Relaxed structures from a DFT study of Sn on Mo's site in MoSe2 (P63/mmc)

They can include metastable forms and reference structures, such as a clean host or a free molecule. Learned potentials proposed many of the starting structures, and made any amorphous part.

A periodic cell (Mo17Se36Sn, atomic moments summing to 1.7 μB), relaxed in r2SCAN+rVV10:
54
Lattice="9.916 0 0 4.958 8.5875 0 0 0 13.0926" pbc="T T T"
Se 1.771 0.864 1.585
Se 4.97 0.936 1.551
Se 8.168 0.897 1.6
Se 3.28 3.804 1.64
Se 6.617 3.817 1.627
Se 9.899 3.976 1.582
Se 4.96 6.679 1.624
Se 8.29 6.701 1.551
Se 11.558 6.707 1.553
Mo 3.428 1.855 3.27
Mo 6.5 1.883 3.269
Sn 9.958 1.945 3.27
Mo 4.955 4.768 3.27
Mo 8.22 4.898 3.269
Mo 11.584 4.907 3.269
Mo 6.688 7.534 3.27
Mo 13.153 7.547 3.27
Mo 9.924 7.643 3.269
Se 8.169 0.896 4.939
Se 3.28 3.804 4.9
Se 6.617 3.816 4.912
Se 4.96 6.678 4.917
Se 1.772 0.863 4.955
Se 4.972 0.935 4.989
Se 9.899 3.975 4.957
Se 8.29 6.7 4.988
Se 11.558 6.705 4.986
Se 3.304 1.908 8.159
Se 6.611 1.908 8.159
Se 9.916 1.908 8.156
Se 4.955 4.769 8.156
Se 8.26 4.769 8.16
Se 11.568 4.77 8.158
Se 6.607 7.632 8.161
Se 9.916 7.635 8.163
Se 13.222 7.634 8.159
Mo 1.655 0.957 9.816
Mo 4.961 0.959 9.817
Mo 8.267 0.958 9.816
Mo 3.308 3.819 9.816
Mo 6.611 3.819 9.816
Mo 9.918 3.82 9.816
Mo 4.959 6.679 9.816
Mo 8.264 6.681 9.816
Mo 11.574 6.681 9.816
Se 3.304 1.908 11.474
Se 6.612 1.908 11.474
Se 9.916 1.908 11.476
Se 4.955 4.768 11.476
Se 8.26 4.769 11.471
Se 11.569 4.77 11.473
Se 6.607 7.632 11.472
Se 9.917 7.632 11.469
Se 13.221 7.633 11.473

A periodic cell (Mo17Se36Sn, charge +2), relaxed in r2SCAN+rVV10:
54
Lattice="9.916 0 0 4.958 8.5875 0 0 0 13.0926" pbc="T T T"
Se 8.292 6.699 1.502
Se 11.553 6.701 1.546
Se 1.788 0.83 1.576
Se 4.964 0.929 1.551
Se 8.166 0.889 1.592
Se 3.276 3.797 1.631
Se 6.62 3.809 1.616
Se 9.882 4.001 1.575
Se 4.956 6.682 1.612
Mo 3.427 1.853 3.268
Mo 6.499 1.88 3.262
Sn 9.978 1.952 3.255
Mo 4.959 4.77 3.266
Mo 8.183 4.939 3.266
Mo 11.588 4.911 3.262
Mo 6.711 7.479 3.262
Mo 13.147 7.54 3.269
Mo 9.909 7.631 3.265
Se 1.782 0.834 4.949
Se 8.171 0.894 4.933
Se 3.272 3.801 4.899
Se 6.619 3.809 4.916
Se 9.882 3.997 4.947
Se 4.958 6.684 4.918
Se 4.966 0.931 4.98
Se 8.293 6.697 5.027
Se 11.549 6.699 4.983
Se 3.303 1.907 8.145
Se 6.609 1.906 8.145
Se 9.916 1.907 8.142
Se 4.954 4.768 8.143
Se 8.259 4.768 8.148
Se 11.569 4.768 8.144
Se 13.22 7.632 8.146
Se 6.606 7.631 8.15
Se 9.917 7.636 8.151
Mo 1.656 0.956 9.8
Mo 4.959 0.96 9.799
Mo 8.27 0.959 9.8
Mo 3.31 3.82 9.799
Mo 6.61 3.816 9.799
Mo 9.918 3.819 9.798
Mo 4.957 6.679 9.8
Mo 8.267 6.682 9.799
Mo 11.575 6.678 9.799
Se 8.26 4.767 11.449
Se 9.92 7.631 11.448
Se 3.304 1.907 11.455
Se 6.609 1.906 11.453
Se 9.916 1.907 11.457
Se 4.955 4.766 11.456
Se 11.568 4.768 11.454
Se 6.607 7.629 11.452
Se 13.22 7.63 11.454

A periodic cell (Mo17Se36Sn, charge -2), relaxed in r2SCAN+rVV10:
54
Lattice="9.916 0 0 4.958 8.5875 0 0 0 13.0926" pbc="T T T"
Se 1.765 0.876 1.585
Se 4.981 0.949 1.557
Se 8.195 0.913 1.611
Se 3.296 3.812 1.635
Se 6.62 3.829 1.626
Se 9.907 3.965 1.581
Se 4.973 6.675 1.628
Se 8.294 6.703 1.585
Se 11.576 6.708 1.564
Mo 3.42 1.873 3.273
Mo 6.512 1.902 3.271
Sn 9.983 1.952 3.277
Mo 4.963 4.77 3.272
Mo 8.243 4.87 3.27
Mo 11.593 4.886 3.271
Mo 6.679 7.562 3.274
Mo 9.937 7.649 3.272
Mo 13.175 7.55 3.274
Se 8.193 0.909 4.939
Se 3.295 3.813 4.909
Se 6.622 3.829 4.915
Se 4.973 6.673 4.921
Se 1.772 0.872 4.964
Se 4.982 0.948 4.987
Se 9.907 3.962 4.963
Se 8.296 6.701 4.959
Se 11.575 6.706 4.981
Se 3.318 1.915 8.158
Se 6.625 1.914 8.157
Se 9.928 1.917 8.156
Se 4.969 4.776 8.153
Se 8.273 4.777 8.159
Se 11.58 4.777 8.158
Se 6.619 7.637 8.159
Se 9.928 7.641 8.161
Se 13.235 7.642 8.156
Mo 1.668 0.962 9.817
Mo 4.974 0.966 9.819
Mo 8.279 0.964 9.818
Mo 3.32 3.826 9.819
Mo 6.623 3.825 9.819
Mo 9.93 3.829 9.82
Mo 4.971 6.686 9.819
Mo 8.276 6.688 9.819
Mo 11.586 6.689 9.818
Se 3.316 1.915 11.48
Se 6.625 1.914 11.482
Se 9.929 1.915 11.48
Se 4.969 4.776 11.484
Se 8.271 4.777 11.478
Se 11.581 4.778 11.479
Se 6.62 7.64 11.479
Se 9.929 7.64 11.477
Se 13.234 7.643 11.48

A periodic cell (Mo17Se36Sn, charge -1, atomic moments summing to 0.9 μB), relaxed in r2SCAN+rVV10:
54
Lattice="9.916 0 0 4.958 8.5875 0 0 0 13.0926" pbc="T T T"
Se 1.758 0.856 1.579
Se 4.949 0.945 1.576
Se 8.167 0.898 1.617
Se 3.296 3.818 1.63
Se 6.608 3.819 1.624
Se 9.882 3.958 1.579
Se 4.954 6.692 1.632
Se 8.288 6.692 1.555
Se 11.547 6.682 1.571
Mo 3.386 1.895 3.273
Mo 6.502 1.898 3.272
Sn 9.992 1.962 3.275
Mo 4.959 4.777 3.272
Mo 8.213 4.889 3.272
Mo 11.589 4.857 3.272
Mo 6.702 7.536 3.273
Mo 9.905 7.625 3.272
Mo 13.138 7.55 3.273
Se 8.167 0.896 4.929
Se 3.296 3.818 4.915
Se 6.609 3.818 4.919
Se 4.954 6.691 4.915
Se 1.761 0.853 4.968
Se 4.95 0.944 4.968
Se 9.882 3.958 4.967
Se 8.289 6.691 4.989
Se 11.547 6.681 4.973
Se 3.304 1.909 8.156
Se 6.61 1.907 8.155
Se 9.915 1.908 8.153
Se 4.956 4.77 8.153
Se 8.261 4.769 8.157
Se 11.568 4.769 8.155
Se 6.607 7.631 8.158
Se 9.915 7.635 8.159
Se 13.221 7.634 8.155
Mo 1.655 0.956 9.814
Mo 4.96 0.96 9.815
Mo 8.266 0.957 9.814
Mo 3.307 3.819 9.815
Mo 6.611 3.819 9.814
Mo 9.918 3.82 9.815
Mo 4.959 6.68 9.815
Mo 8.264 6.681 9.815
Mo 11.573 6.681 9.814
Se 3.303 1.908 11.474
Se 6.611 1.907 11.475
Se 9.915 1.907 11.475
Se 4.956 4.769 11.476
Se 8.259 4.769 11.471
Se 11.568 4.77 11.473
Se 6.608 7.632 11.472
Se 9.917 7.633 11.47
Se 13.22 7.634 11.473

A periodic cell (Mo17Se36Sn, charge +1, atomic moments summing to 0.9 μB), relaxed in r2SCAN+rVV10:
54
Lattice="9.916 0 0 4.958 8.5875 0 0 0 13.0926" pbc="T T T"
Se 8.29 6.699 1.513
Se 1.771 0.838 1.586
Se 4.954 0.938 1.569
Se 8.162 0.891 1.602
Se 3.287 3.811 1.637
Se 6.616 3.81 1.621
Se 9.876 3.986 1.588
Se 4.952 6.692 1.618
Se 11.546 6.694 1.564
Mo 3.404 1.87 3.272
Mo 6.504 1.887 3.271
Sn 9.969 1.948 3.279
Mo 4.968 4.783 3.272
Mo 8.186 4.938 3.273
Mo 11.581 4.89 3.272
Mo 6.712 7.484 3.271
Mo 13.147 7.548 3.273
Mo 9.898 7.628 3.271
Se 8.159 0.89 4.946
Se 3.287 3.81 4.907
Se 6.616 3.809 4.923
Se 4.954 6.691 4.926
Se 1.775 0.835 4.96
Se 4.955 0.938 4.973
Se 9.876 3.989 4.96
Se 8.29 6.699 5.03
Se 11.546 6.693 4.979
Se 3.304 1.908 8.159
Se 6.61 1.908 8.158
Se 9.916 1.908 8.155
Se 4.955 4.769 8.156
Se 8.26 4.769 8.16
Se 11.569 4.77 8.157
Se 6.607 7.632 8.163
Se 9.916 7.636 8.163
Se 13.221 7.633 8.159
Mo 1.655 0.958 9.816
Mo 4.961 0.961 9.815
Mo 8.267 0.958 9.815
Mo 3.308 3.82 9.815
Mo 6.611 3.82 9.815
Mo 9.919 3.819 9.813
Mo 4.959 6.679 9.815
Mo 8.265 6.682 9.815
Mo 11.574 6.681 9.815
Se 3.304 1.909 11.472
Se 6.61 1.908 11.471
Se 9.915 1.909 11.474
Se 4.955 4.769 11.473
Se 8.261 4.768 11.467
Se 11.568 4.77 11.47
Se 6.607 7.631 11.469
Se 9.918 7.633 11.467
Se 13.221 7.633 11.471

A periodic cell (Mo37Se76Sn, charge +2), relaxed in r2SCAN+rVV10:
114
Lattice="-11.5687 -8.5875 0 -13.2214 5.725 0 -6.6107 0 -13.0926" pbc="T T T"
Se -16.358 -7.72 -11.496
Se -24.773 -4.771 -11.474
Se -21.476 -4.767 -11.481
Se -18.153 -4.581 -11.491
Se -9.971 -1.968 -11.498
Se -26.37 -1.941 -11.51
Se -23.127 -1.909 -11.477
Se -19.834 -1.852 -11.489
Se -13.238 -1.917 -11.479
Se -16.507 -1.818 -11.51
Se -24.814 0.94 -11.481
Se -11.618 0.942 -11.491
Se -8.394 0.855 -11.487
Se -21.497 0.955 -11.484
Se -18.193 0.979 -11.471
Se -14.871 0.965 -11.48
Se -19.83 3.825 -11.472
Se -16.482 3.781 -11.512
Se -14.907 -4.791 -11.443
Sn -18.167 -6.674 -9.817
Mo -14.706 -6.728 -9.806
Mo -26.436 -3.826 -9.812
Mo -23.123 -3.817 -9.812
Mo -13.234 -3.819 -9.816
Mo -19.896 -3.716 -9.815
Mo -16.507 -3.642 -9.806
Mo -8.354 -1.055 -9.821
Mo -24.784 -0.964 -9.812
Mo -11.591 -0.97 -9.816
Mo -21.487 -0.939 -9.815
Mo -18.166 -0.93 -9.813
Mo -14.873 -0.935 -9.812
Mo -23.165 1.88 -9.816
Mo -19.858 1.916 -9.814
Mo -16.519 1.918 -9.813
Mo -13.229 1.909 -9.817
Mo -10.019 1.91 -9.817
Mo -18.102 4.635 -9.82
Se -14.904 -4.789 -8.177
Se -23.126 -1.91 -8.15
Se -13.234 -1.918 -8.15
Se -18.194 0.981 -8.157
Se -19.832 3.826 -8.164
Se -13.204 3.814 -8.153
Se -16.364 -7.723 -8.132
Se -21.476 -4.77 -8.15
Se -11.589 -4.781 -8.148
Se -18.155 -4.588 -8.135
Se -9.971 -1.967 -8.139
Se -26.37 -1.942 -8.112
Se -19.838 -1.853 -8.139
Se -16.507 -1.815 -8.113
Se -11.617 0.939 -8.142
Se -8.397 0.852 -8.15
Se -21.499 0.956 -8.148
Se -14.871 0.966 -8.148
Se -16.485 3.78 -8.117
Se -18.178 -6.679 -4.935
Se -14.867 -6.68 -4.925
Se -11.567 -6.678 -4.918
Se -23.137 -3.814 -4.924
Se -19.833 -3.814 -4.929
Se -16.523 -3.814 -4.929
Se -13.219 -3.818 -4.923
Se -9.915 -3.818 -4.922
Se -21.486 -0.953 -4.923
Se -18.178 -0.953 -4.926
Se -14.871 -0.953 -4.926
Se -11.568 -0.953 -4.925
Se -8.263 -0.955 -4.928
Se -4.958 -0.957 -4.927
Se -19.832 1.909 -4.927
Se -16.526 1.908 -4.926
Se -13.221 1.911 -4.924
Se -9.919 1.91 -4.929
Se -14.873 4.774 -4.922
Mo -13.22 -7.633 -3.263
Mo -21.484 -4.769 -3.271
Mo -18.177 -4.769 -3.275
Mo -14.872 -4.77 -3.269
Mo -11.567 -4.771 -3.262
Mo -8.26 -4.77 -3.268
Mo -23.135 -1.906 -3.263
Mo -19.829 -1.907 -3.27
Mo -16.524 -1.908 -3.27
Mo -13.22 -1.907 -3.268
Mo -9.913 -1.906 -3.268
Mo -6.609 -1.909 -3.269
Mo -18.178 0.956 -3.271
Mo -14.872 0.954 -3.268
Mo -11.568 0.957 -3.268
Mo -8.262 0.957 -3.274
Mo -4.957 0.955 -3.274
Mo -16.526 3.817 -3.268
Mo -13.221 3.818 -3.268
Se -14.878 -6.679 -1.612
Se -11.568 -6.679 -1.601
Se -23.136 -3.819 -1.61
Se -19.83 -3.818 -1.616
Se -16.527 -3.817 -1.614
Se -13.223 -3.814 -1.609
Se -9.912 -3.814 -1.61
Se -6.609 -3.816 -1.61
Se -21.479 -0.953 -1.61
Se -18.176 -0.954 -1.614
Se -14.874 -0.955 -1.611
Se -11.568 -0.953 -1.612
Se -8.261 -0.95 -1.615
Se -4.958 -0.951 -1.614
Se -16.527 1.907 -1.613
Se -13.221 1.911 -1.611
Se -9.914 1.909 -1.614
Se -6.61 1.911 -1.618
Se -14.876 4.769 -1.608

A periodic cell (Mo37Se76Sn, charge -1, atomic moments summing to 0.9 μB), relaxed in r2SCAN+rVV10:
114
Lattice="-11.5687 -8.5875 0 -13.2214 5.725 0 -6.6107 0 -13.0926" pbc="T T T"
Se -16.384 -7.711 -11.496
Se -24.772 -4.774 -11.475
Se -21.474 -4.777 -11.463
Se -14.871 -4.773 -11.463
Se -18.174 -4.604 -11.502
Se -9.981 -1.956 -11.498
Se -26.38 -1.926 -11.498
Se -23.114 -1.91 -11.481
Se -16.515 -1.851 -11.501
Se -13.243 -1.917 -11.475
Se -19.837 -1.842 -11.499
Se -24.8 0.935 -11.477
Se -11.635 0.933 -11.497
Se -8.401 0.872 -11.471
Se -21.495 0.969 -11.479
Se -18.185 0.976 -11.473
Se -14.878 0.958 -11.487
Se -19.84 3.833 -11.459
Se -16.476 3.781 -11.503
Mo -14.743 -6.689 -9.817
Sn -18.125 -6.637 -9.816
Mo -26.423 -3.825 -9.817
Mo -23.125 -3.815 -9.818
Mo -13.224 -3.825 -9.817
Mo -19.884 -3.692 -9.818
Mo -16.466 -3.698 -9.817
Mo -8.366 -1.052 -9.817
Mo -24.762 -0.977 -9.817
Mo -11.6 -0.969 -9.817
Mo -21.477 -0.929 -9.817
Mo -18.173 -0.932 -9.817
Mo -14.887 -0.93 -9.818
Mo -23.167 1.894 -9.817
Mo -19.843 1.918 -9.817
Mo -16.508 1.911 -9.817
Mo -13.242 1.898 -9.817
Mo -10.041 1.883 -9.818
Mo -18.093 4.663 -9.817
Se -21.474 -4.776 -8.172
Se -14.87 -4.773 -8.17
Se -11.578 -4.791 -8.156
Se -23.113 -1.91 -8.154
Se -13.243 -1.917 -8.159
Se -8.4 0.873 -8.163
Se -21.495 0.969 -8.155
Se -18.184 0.976 -8.161
Se -19.839 3.833 -8.175
Se -13.204 3.813 -8.16
Se -16.383 -7.711 -8.138
Se -18.174 -4.604 -8.133
Se -9.98 -1.956 -8.136
Se -26.379 -1.926 -8.136
Se -16.515 -1.851 -8.134
Se -19.837 -1.842 -8.137
Se -11.635 0.933 -8.138
Se -14.878 0.958 -8.148
Se -16.476 3.782 -8.131
Se -18.178 -6.679 -4.94
Se -14.87 -6.679 -4.932
Se -11.567 -6.678 -4.925
Se -23.138 -3.815 -4.93
Se -19.834 -3.815 -4.934
Se -16.523 -3.816 -4.934
Se -13.219 -3.817 -4.93
Se -9.916 -3.818 -4.929
Se -21.486 -0.954 -4.929
Se -18.179 -0.953 -4.932
Se -14.872 -0.954 -4.931
Se -11.569 -0.954 -4.932
Se -8.264 -0.955 -4.937
Se -4.957 -0.955 -4.934
Se -19.832 1.909 -4.933
Se -16.526 1.909 -4.931
Se -13.222 1.911 -4.931
Se -9.917 1.91 -4.936
Se -14.873 4.772 -4.929
Mo -13.221 -7.633 -3.267
Mo -21.485 -4.77 -3.273
Mo -18.178 -4.769 -3.278
Mo -14.873 -4.77 -3.272
Mo -11.567 -4.77 -3.266
Mo -8.261 -4.77 -3.271
Mo -23.136 -1.908 -3.266
Mo -19.831 -1.907 -3.272
Mo -16.525 -1.908 -3.273
Mo -13.22 -1.908 -3.271
Mo -9.915 -1.907 -3.272
Mo -6.61 -1.908 -3.274
Mo -18.179 0.955 -3.272
Mo -14.873 0.955 -3.271
Mo -11.568 0.955 -3.273
Mo -8.263 0.955 -3.279
Mo -4.956 0.955 -3.276
Mo -16.526 3.817 -3.271
Mo -13.22 3.818 -3.27
Se -14.876 -6.679 -1.61
Se -11.568 -6.679 -1.604
Se -23.137 -3.818 -1.609
Se -19.83 -3.817 -1.615
Se -16.527 -3.817 -1.613
Se -13.222 -3.816 -1.609
Se -9.913 -3.815 -1.609
Se -6.609 -3.815 -1.611
Se -21.482 -0.953 -1.608
Se -18.177 -0.954 -1.613
Se -14.874 -0.954 -1.612
Se -11.567 -0.953 -1.612
Se -8.262 -0.952 -1.616
Se -4.959 -0.953 -1.614
Se -16.526 1.908 -1.612
Se -13.22 1.909 -1.61
Se -9.914 1.908 -1.616
Se -6.611 1.91 -1.619
Se -14.874 4.771 -1.608

A periodic cell (Mo37Se76Sn, atomic moments summing to 1.8 μB), relaxed in r2SCAN+rVV10:
114
Lattice="-11.5687 -8.5875 0 -13.2214 5.725 0 -6.6107 0 -13.0926" pbc="T T T"
Se -16.406 -7.724 -11.494
Se -24.781 -4.781 -11.481
Se -21.475 -4.785 -11.459
Se -14.907 -4.791 -11.454
Se -18.183 -4.583 -11.493
Se -9.974 -1.959 -11.497
Se -26.388 -1.945 -11.511
Se -23.133 -1.915 -11.484
Se -13.244 -1.929 -11.481
Se -19.854 -1.83 -11.507
Se -16.521 -1.827 -11.513
Se -24.819 0.93 -11.488
Se -11.635 0.922 -11.508
Se -8.401 0.861 -11.494
Se -21.516 0.962 -11.484
Se -18.189 0.973 -11.478
Se -14.876 0.956 -11.488
Se -19.847 3.794 -11.476
Se -16.497 3.776 -11.501
Sn -18.189 -6.691 -9.819
Mo -14.748 -6.74 -9.82
Mo -26.433 -3.834 -9.82
Mo -23.139 -3.819 -9.82
Mo -13.234 -3.833 -9.819
Mo -19.88 -3.668 -9.82
Mo -16.502 -3.658 -9.819
Mo -8.33 -1.073 -9.82
Mo -24.787 -0.975 -9.82
Mo -11.601 -0.971 -9.82
Mo -21.499 -0.933 -9.82
Mo -18.184 -0.928 -9.82
Mo -14.881 -0.938 -9.82
Mo -23.187 1.886 -9.82
Mo -19.855 1.901 -9.82
Mo -16.511 1.904 -9.82
Mo -13.234 1.896 -9.82
Mo -10.049 1.859 -9.82
Mo -18.141 4.649 -9.82
Se -21.475 -4.785 -8.181
Se -14.907 -4.791 -8.185
Se -11.598 -4.795 -8.151
Se -23.133 -1.915 -8.156
Se -13.244 -1.929 -8.158
Se -21.516 0.962 -8.156
Se -18.189 0.973 -8.161
Se -14.876 0.956 -8.151
Se -19.848 3.794 -8.163
Se -13.212 3.806 -8.159
Se -16.406 -7.724 -8.145
Se -18.183 -4.583 -8.146
Se -9.974 -1.959 -8.143
Se -26.388 -1.945 -8.129
Se -19.855 -1.83 -8.132
Se -16.522 -1.827 -8.126
Se -11.635 0.922 -8.132
Se -8.401 0.861 -8.145
Se -16.497 3.776 -8.138
Se -18.177 -6.678 -4.941
Se -14.869 -6.678 -4.933
Se -11.567 -6.678 -4.925
Se -23.137 -3.814 -4.93
Se -19.833 -3.814 -4.935
Se -16.523 -3.814 -4.935
Se -13.219 -3.817 -4.931
Se -9.916 -3.818 -4.93
Se -21.486 -0.953 -4.929
Se -18.179 -0.952 -4.932
Se -14.871 -0.953 -4.932
Se -11.568 -0.954 -4.933
Se -8.262 -0.956 -4.936
Se -4.956 -0.955 -4.934
Se -19.832 1.908 -4.933
Se -16.526 1.909 -4.932
Se -13.221 1.911 -4.932
Se -9.917 1.911 -4.936
Se -14.872 4.773 -4.929
Mo -13.22 -7.633 -3.268
Mo -21.484 -4.77 -3.274
Mo -18.178 -4.769 -3.279
Mo -14.873 -4.77 -3.273
Mo -11.568 -4.769 -3.267
Mo -8.262 -4.77 -3.271
Mo -23.136 -1.908 -3.267
Mo -19.831 -1.907 -3.273
Mo -16.525 -1.907 -3.274
Mo -13.22 -1.908 -3.273
Mo -9.914 -1.907 -3.274
Mo -6.61 -1.909 -3.275
Mo -18.179 0.955 -3.273
Mo -14.873 0.956 -3.273
Mo -11.568 0.955 -3.275
Mo -8.262 0.955 -3.28
Mo -4.957 0.955 -3.278
Mo -16.526 3.817 -3.272
Mo -13.22 3.817 -3.271
Se -14.876 -6.678 -1.613
Se -11.568 -6.678 -1.606
Se -23.136 -3.818 -1.611
Se -19.829 -3.817 -1.616
Se -16.527 -3.817 -1.616
Se -13.223 -3.814 -1.611
Se -9.913 -3.813 -1.611
Se -6.61 -3.815 -1.612
Se -21.481 -0.953 -1.61
Se -18.177 -0.953 -1.614
Se -14.874 -0.953 -1.614
Se -11.567 -0.952 -1.615
Se -8.261 -0.951 -1.618
Se -4.958 -0.952 -1.616
Se -16.526 1.909 -1.613
Se -13.22 1.908 -1.613
Se -9.914 1.908 -1.617
Se -6.61 1.91 -1.621
Se -14.874 4.77 -1.611

A periodic cell (Mo37Se76Sn, charge -2), relaxed in r2SCAN+rVV10:
114
Lattice="-11.5687 -8.5875 0 -13.2214 5.725 0 -6.6107 0 -13.0926" pbc="T T T"
Se -16.392 -7.722 -11.486
Se -24.771 -4.782 -11.476
Se -21.479 -4.773 -11.461
Se -14.883 -4.781 -11.462
Se -18.189 -4.605 -11.489
Se -9.973 -1.95 -11.5
Se -26.38 -1.936 -11.501
Se -23.115 -1.907 -11.48
Se -13.241 -1.922 -11.477
Se -19.845 -1.835 -11.503
Se -16.521 -1.849 -11.504
Se -24.807 0.932 -11.481
Se -14.873 0.949 -11.491
Se -11.627 0.93 -11.503
Se -8.388 0.88 -11.475
Se -21.502 0.977 -11.481
Se -18.182 0.975 -11.474
Se -19.835 3.823 -11.46
Se -16.474 3.773 -11.504
Sn -18.153 -6.659 -9.818
Mo -14.742 -6.702 -9.819
Mo -26.421 -3.834 -9.819
Mo -23.126 -3.817 -9.82
Mo -13.229 -3.829 -9.819
Mo -19.888 -3.686 -9.82
Mo -16.476 -3.694 -9.819
Mo -8.349 -1.063 -9.819
Mo -24.768 -0.979 -9.82
Mo -11.595 -0.968 -9.82
Mo -21.479 -0.915 -9.82
Mo -18.179 -0.929 -9.82
Mo -14.886 -0.935 -9.82
Mo -23.178 1.899 -9.819
Mo -19.842 1.919 -9.82
Mo -16.499 1.901 -9.82
Mo -13.238 1.885 -9.82
Mo -10.047 1.891 -9.82
Mo -18.095 4.658 -9.82
Se -16.391 -7.723 -8.152
Se -21.479 -4.773 -8.179
Se -14.882 -4.78 -8.177
Se -11.585 -4.793 -8.158
Se -23.115 -1.907 -8.16
Se -13.241 -1.922 -8.163
Se -8.388 0.88 -8.162
Se -21.501 0.977 -8.158
Se -18.182 0.975 -8.165
Se -19.834 3.823 -8.179
Se -13.202 3.805 -8.164
Se -18.188 -4.604 -8.15
Se -9.973 -1.95 -8.139
Se -26.38 -1.936 -8.138
Se -19.845 -1.835 -8.137
Se -16.521 -1.849 -8.136
Se -14.873 0.95 -8.149
Se -11.626 0.93 -8.137
Se -16.474 3.773 -8.135
Se -18.177 -6.679 -4.942
Se -14.87 -6.679 -4.935
Se -11.567 -6.678 -4.927
Se -23.138 -3.814 -4.932
Se -19.834 -3.815 -4.937
Se -16.523 -3.816 -4.937
Se -13.219 -3.817 -4.932
Se -9.917 -3.818 -4.93
Se -21.486 -0.953 -4.93
Se -18.179 -0.954 -4.934
Se -14.871 -0.954 -4.932
Se -11.569 -0.955 -4.934
Se -8.263 -0.955 -4.939
Se -4.957 -0.955 -4.937
Se -19.832 1.908 -4.935
Se -16.526 1.908 -4.933
Se -13.222 1.911 -4.932
Se -9.916 1.91 -4.939
Se -14.872 4.772 -4.931
Mo -13.221 -7.633 -3.268
Mo -21.484 -4.769 -3.273
Mo -18.178 -4.769 -3.279
Mo -14.873 -4.77 -3.273
Mo -11.568 -4.769 -3.267
Mo -8.262 -4.77 -3.271
Mo -23.136 -1.908 -3.267
Mo -19.832 -1.907 -3.272
Mo -16.525 -1.908 -3.274
Mo -13.22 -1.909 -3.271
Mo -9.915 -1.907 -3.274
Mo -6.61 -1.908 -3.276
Mo -18.179 0.955 -3.273
Mo -14.873 0.955 -3.272
Mo -11.568 0.955 -3.275
Mo -8.262 0.954 -3.28
Mo -4.956 0.955 -3.277
Mo -16.526 3.818 -3.273
Mo -13.22 3.818 -3.271
Se -14.876 -6.679 -1.611
Se -11.568 -6.679 -1.604
Se -23.136 -3.817 -1.608
Se -19.83 -3.818 -1.615
Se -16.527 -3.817 -1.613
Se -13.223 -3.816 -1.608
Se -9.914 -3.814 -1.609
Se -6.61 -3.815 -1.612
Se -21.482 -0.953 -1.607
Se -18.177 -0.954 -1.613
Se -14.874 -0.953 -1.613
Se -11.567 -0.952 -1.612
Se -8.261 -0.952 -1.617
Se -4.959 -0.953 -1.615
Se -16.526 1.909 -1.613
Se -13.22 1.909 -1.611
Se -9.913 1.907 -1.617
Se -6.61 1.91 -1.62
Se -14.874 4.771 -1.608
